Relaxed structures: TiO2

In TiO2 at 4.5 GPa, every Ti atom was replaced by Ge or Sn. Each began in the structure of TiO2, and the atoms and the lattice relaxed at 4.5 GPa within its symmetry.

TiO2 (P42/mnm), at 4.5 GPa, relaxed in RPBE+U (VASP):
{"group": "P4_2/mnm", "cell": {"a": 4.667, "c": 3.026}, "sites": [["O", "4f", 0.1951, 0.8049, 0.5], ["Ti", "2a", 0, 0, 0]]}

GeO2 (P42/mnm), at 4.5 GPa, relaxed in RPBE+U (VASP):
{"group": "P4_2/mnm", "cell": {"a": 4.485, "c": 2.908}, "sites": [["Ge", "2a", 0, 0, 0], ["O", "4f", 0.1932, 0.8068, 0.5]]}

SnO2 (P42/mnm), at 4.5 GPa, relaxed in RPBE+U (VASP):
{"group": "P4_2/mnm", "cell": {"a": 4.822, "c": 3.242}, "sites": [["O", "4f", 0.1937, 0.8063, 0.5], ["Sn", "2a", 0, 0, 0]]}
